Relaxed structures: Al6P2As3Sb

In Al6P2As3Sb, one As atom in 12 (site 3 of 3) was replaced by Se or Te. All runs used one cell of 48 atoms, in which the atoms and the lattice relaxed.

Al6P2As3Sb (P3m1), relaxed in r2SCAN+D4:
{"group": "P3m1", "cell": {"a": 4.002, "c": 19.793}, "sites": [["Al", "1b", "1/3", "2/3", 0.1599], ["Al", "1b", "1/3", "2/3", 0.4911], ["Al", "1b", "1/3", "2/3", 0.8368], ["Al", "1c", "2/3", "1/3", 0.003], ["Al", "1c", "2/3", "1/3", 0.326], ["Al", "1c", "2/3", "1/3", 0.6803], ["As", "1b", "1/3", "2/3", 0.3673], ["As", "1c", "2/3", "1/3", 0.2018], ["As", "1c", "2/3", "1/3", 0.8787], ["P", "1b", "1/3", "2/3", 0.0398], ["P", "1b", "1/3", "2/3", 0.7166], ["Sb", "1c", "2/3", "1/3", 0.5465]]}

Se substituting for As (site 3 of 3) in Al6P2As3Sb (P3m1), 1 in 12, relaxed in r2SCAN:
{"group": "P3m1", "cell": {"a": 8.056, "c": 19.76}, "sites": [["Al", "1a", 0, 0, 0.3189], ["Al", "1a", 0, 0, 0.6703], ["Al", "1a", 0, 0, 0.9968], ["Al", "1b", "1/3", "2/3", 0.1625], ["Al", "1b", "1/3", "2/3", 0.5079], ["Al", "1b", "1/3", "2/3", 0.8422], ["Al", "3d", 0.0001, 0.5001, 0.3187], ["Al", "3d", 0.0007, 0.5004, 0.9966], ["Al", "3d", 0.002, 0.501, 0.6737], ["Al", "3d", 0.3334, 0.1667, 0.5086], ["Al", "3d", 0.3334, 0.1667, 0.1626], ["Al", "3d", 0.3463, 0.1731, 0.8416], ["As", "1a", 0, 0, 0.1213], ["As", "1b", "1/3", "2/3", 0.6325], ["As", "3d", 0.0035, 0.5017, 0.7983], ["As", "3d", 0.3346, 0.1673, 0.6337], ["As", "3d", 0.5001, 0.0002, 0.1213], ["P", "1b", "1/3", "2/3", 0.2833], ["P", "1b", "1/3", "2/3", 0.9614], ["P", "3d", 0.3327, 0.1663, 0.9605], ["P", "3d", 0.3331, 0.1666, 0.2833], ["Sb", "1a", 0, 0, 0.454], ["Sb", "3d", 0.5002, 0.0004, 0.4537], ["Se", "1a", 0, 0, 0.799]]}

Se substituting for As (site 3 of 3) in Al6P2As3Sb (P3m1), 1 in 12, relaxed in PBEsol:
{"group": "P3m1", "cell": {"a": 8.046, "c": 19.703}, "sites": [["Al", "1a", 0, 0, 0.3187], ["Al", "1a", 0, 0, 0.6703], ["Al", "1a", 0, 0, 0.9966], ["Al", "1b", "1/3", "2/3", 0.1626], ["Al", "1b", "1/3", "2/3", 0.5074], ["Al", "1b", "1/3", "2/3", 0.8428], ["Al", "3d", 0.0002, 0.5001, 0.9967], ["Al", "3d", 0.0002, 0.5001, 0.3181], ["Al", "3d", 0.002, 0.501, 0.6736], ["Al", "3d", 0.3332, 0.1666, 0.1627], ["Al", "3d", 0.3337, 0.1669, 0.5083], ["Al", "3d", 0.3457, 0.1729, 0.8418], ["As", "1a", 0, 0, 0.1213], ["As", "1b", "1/3", "2/3", 0.6322], ["As", "3d", 0.004, 0.502, 0.7984], ["As", "3d", 0.335, 0.1675, 0.6337], ["As", "3d", 0.5002, 0.0003, 0.1215], ["P", "1b", "1/3", "2/3", 0.2834], ["P", "1b", "1/3", "2/3", 0.9621], ["P", "3d", 0.3327, 0.1663, 0.961], ["P", "3d", 0.3329, 0.1665, 0.2835], ["Sb", "1a", 0, 0, 0.4537], ["Sb", "3d", 0.5002, 0.0004, 0.4531], ["Se", "1a", 0, 0, 0.7994]]}

Se substituting for As (site 3 of 3) in Al6P2As3Sb (P3m1), 1 in 12, relaxed in r2SCAN+D4:
{"group": "P3m1", "cell": {"a": 8.031, "c": 19.698}, "sites": [["Al", "1a", 0, 0, 0.3188], ["Al", "1a", 0, 0, 0.6705], ["Al", "1a", 0, 0, 0.9968], ["Al", "1b", "1/3", "2/3", 0.1624], ["Al", "1b", "1/3", "2/3", 0.5078], ["Al", "1b", "1/3", "2/3", 0.8423], ["Al", "3d", 0.0001, 0.5001, 0.3187], ["Al", "3d", 0.0006, 0.5003, 0.9965], ["Al", "3d", 0.0021, 0.501, 0.6738], ["Al", "3d", 0.3332, 0.1666, 0.5087], ["Al", "3d", 0.3335, 0.1668, 0.1626], ["Al", "3d", 0.3462, 0.1731, 0.8416], ["As", "1a", 0, 0, 0.1213], ["As", "1b", "1/3", "2/3", 0.6324], ["As", "3d", 0.0036, 0.5018, 0.7983], ["As", "3d", 0.3345, 0.1673, 0.6338], ["As", "3d", 0.5001, 0.0002, 0.1212], ["P", "1b", "1/3", "2/3", 0.2833], ["P", "1b", "1/3", "2/3", 0.9615], ["P", "3d", 0.3327, 0.1663, 0.9605], ["P", "3d", 0.3331, 0.1666, 0.2834], ["Sb", "1a", 0, 0, 0.4538], ["Sb", "3d", 0.5003, 0.0006, 0.4536], ["Se", "1a", 0, 0, 0.799]]}

Se substituting for As (site 3 of 3) in Al6P2As3Sb (P3m1), 1 in 12, relaxed in HSE06:
{"group": "P3m1", "cell": {"a": 8.064, "c": 19.741}, "sites": [["Al", "1a", 0, 0, 0.3186], ["Al", "1a", 0, 0, 0.6714], ["Al", "1a", 0, 0, 0.9965], ["Al", "1b", "1/3", "2/3", 0.162], ["Al", "1b", "1/3", "2/3", 0.5079], ["Al", "1b", "1/3", "2/3", 0.8423], ["Al", "3d", 0.0001, 0.5001, 0.3187], ["Al", "3d", 0.0007, 0.5003, 0.9958], ["Al", "3d", 0.0013, 0.5007, 0.6739], ["Al", "3d", 0.3329, 0.1665, 0.5083], ["Al", "3d", 0.3341, 0.167, 0.1625], ["Al", "3d", 0.3492, 0.1746, 0.8419], ["As", "1a", 0, 0, 0.1215], ["As", "1b", "1/3", "2/3", 0.6328], ["As", "3d", 0.0033, 0.5017, 0.7985], ["As", "3d", 0.334, 0.167, 0.6337], ["As", "3d", 0.5001, 0.0002, 0.1211], ["P", "1b", "1/3", "2/3", 0.2832], ["P", "1b", "1/3", "2/3", 0.9617], ["P", "3d", 0.3333, "1/6", 0.9606], ["P", "3d", 0.3336, 0.1668, 0.2834], ["Sb", "1a", 0, 0, 0.4537], ["Sb", "3d", 0.5002, 0.0004, 0.4538], ["Se", "1a", 0, 0, 0.7997]]}

Te substituting for As (site 3 of 3) in Al6P2As3Sb (P3m1), 1 in 12, relaxed in r2SCAN:
{"group": "P3m1", "cell": {"a": 8.08, "c": 19.832}, "sites": [["Al", "1a", 0, 0, 0.3192], ["Al", "1a", 0, 0, 0.6616], ["Al", "1a", 0, 0, 0.9969], ["Al", "1b", "1/3", "2/3", 0.1632], ["Al", "1b", "1/3", "2/3", 0.508], ["Al", "1b", "1/3", "2/3", 0.8429], ["Al", "3d", 0.0002, 0.5001, 0.3181], ["Al", "3d", 0.0008, 0.5004, 0.9985], ["Al", "3d", 0.0009, 0.5004, 0.6733], ["Al", "3d", 0.3326, 0.1663, 0.163], ["Al", "3d", 0.3358, 0.1679, 0.5068], ["Al", "3d", 0.36, 0.18, 0.8444], ["As", "1a", 0, 0, 0.1213], ["As", "1b", "1/3", "2/3", 0.6328], ["As", "3d", 0.0001, 0.5, 0.1226], ["As", "3d", 0.0038, 0.5019, 0.7981], ["As", "3d", 0.3382, 0.1691, 0.6314], ["P", "1b", "1/3", "2/3", 0.2833], ["P", "1b", "1/3", "2/3", 0.9621], ["P", "3d", 0.3327, 0.1663, 0.2834], ["P", "3d", 0.335, 0.1675, 0.9625], ["Sb", "1a", 0, 0, 0.4543], ["Sb", "3d", 0.0013, 0.5007, 0.4527], ["Te", "1a", 0, 0, 0.7978]]}

Te substituting for As (site 3 of 3) in Al6P2As3Sb (P3m1), 1 in 12, relaxed in PBEsol:
{"group": "P3m1", "cell": {"a": 8.07, "c": 19.772}, "sites": [["Al", "1a", 0, 0, 0.319], ["Al", "1a", 0, 0, 0.6614], ["Al", "1a", 0, 0, 0.9966], ["Al", "1b", "1/3", "2/3", 0.1631], ["Al", "1b", "1/3", "2/3", 0.5077], ["Al", "1b", "1/3", "2/3", 0.8436], ["Al", "3d", 0.0002, 0.5001, 0.3175], ["Al", "3d", 0.0006, 0.5003, 0.9984], ["Al", "3d", 0.0012, 0.5006, 0.6733], ["Al", "3d", 0.3324, 0.1662, 0.1631], ["Al", "3d", 0.3362, 0.1681, 0.5066], ["Al", "3d", 0.3603, 0.1801, 0.8447], ["As", "1a", 0, 0, 0.1214], ["As", "1b", "1/3", "2/3", 0.6327], ["As", "3d", 0.0047, 0.5023, 0.7983], ["As", "3d", 0.3387, 0.1694, 0.6315], ["As", "3d", 0.5, 0.0001, 0.1228], ["P", "1b", "1/3", "2/3", 0.2833], ["P", "1b", "1/3", "2/3", 0.9629], ["P", "3d", 0.3324, 0.1662, 0.2836], ["P", "3d", 0.3349, 0.1675, 0.9631], ["Sb", "1a", 0, 0, 0.4541], ["Sb", "3d", 0.0015, 0.5008, 0.4521], ["Te", "1a", 0, 0, 0.798]]}

Te substituting for As (site 3 of 3) in Al6P2As3Sb (P3m1), 1 in 12, relaxed in r2SCAN+D4:
{"group": "P3m1", "cell": {"a": 8.054, "c": 19.774}, "sites": [["Al", "1a", 0, 0, 0.3192], ["Al", "1a", 0, 0, 0.6615], ["Al", "1a", 0, 0, 0.9968], ["Al", "1b", "1/3", "2/3", 0.1632], ["Al", "1b", "1/3", "2/3", 0.5081], ["Al", "1b", "1/3", "2/3", 0.843], ["Al", "3d", 0.0002, 0.5001, 0.318], ["Al", "3d", 0.0007, 0.5004, 0.9985], ["Al", "3d", 0.0008, 0.5004, 0.6733], ["Al", "3d", 0.3325, 0.1663, 0.163], ["Al", "3d", 0.3359, 0.168, 0.5069], ["Al", "3d", 0.3598, 0.1799, 0.8445], ["As", "1a", 0, 0, 0.1213], ["As", "1b", "1/3", "2/3", 0.6328], ["As", "3d", 0, 0.5, 0.1226], ["As", "3d", 0.004, 0.502, 0.7981], ["As", "3d", 0.3384, 0.1692, 0.6315], ["P", "1b", "1/3", "2/3", 0.2833], ["P", "1b", "1/3", "2/3", 0.9622], ["P", "3d", 0.3327, 0.1663, 0.2834], ["P", "3d", 0.335, 0.1675, 0.9626], ["Sb", "1a", 0, 0, 0.4542], ["Sb", "3d", 0.0014, 0.5007, 0.4525], ["Te", "1a", 0, 0, 0.7978]]}

Te substituting for As (site 3 of 3) in Al6P2As3Sb (P3m1), 1 in 12, relaxed in HSE06:
{"group": "P3m1", "cell": {"a": 8.084, "c": 19.813}, "sites": [["Al", "1a", 0, 0, 0.3189], ["Al", "1a", 0, 0, 0.6635], ["Al", "1a", 0, 0, 0.996], ["Al", "1b", "1/3", "2/3", 0.1629], ["Al", "1b", "1/3", "2/3", 0.5077], ["Al", "1b", "1/3", "2/3", 0.8432], ["Al", "3d", 0.0002, 0.5001, 0.3181], ["Al", "3d", 0.0004, 0.5002, 0.9977], ["Al", "3d", 0.0009, 0.5004, 0.6734], ["Al", "3d", 0.3328, 0.1664, 0.1629], ["Al", "3d", 0.3352, 0.1676, 0.5066], ["Al", "3d", 0.3629, 0.1815, 0.8448], ["As", "1a", 0, 0, 0.1212], ["As", "1b", "1/3", "2/3", 0.6326], ["As", "3d", 0, 0.5, 0.1224], ["As", "3d", 0.0043, 0.5021, 0.7983], ["As", "3d", 0.3374, 0.1687, 0.6315], ["P", "1b", "1/3", "2/3", 0.2833], ["P", "1b", "1/3", "2/3", 0.9624], ["P", "3d", 0.333, 0.1665, 0.2835], ["P", "3d", 0.3355, 0.1678, 0.9626], ["Sb", "1a", 0, 0, 0.4539], ["Sb", "3d", 0.0011, 0.5006, 0.4527], ["Te", "1a", 0, 0, 0.7995]]}
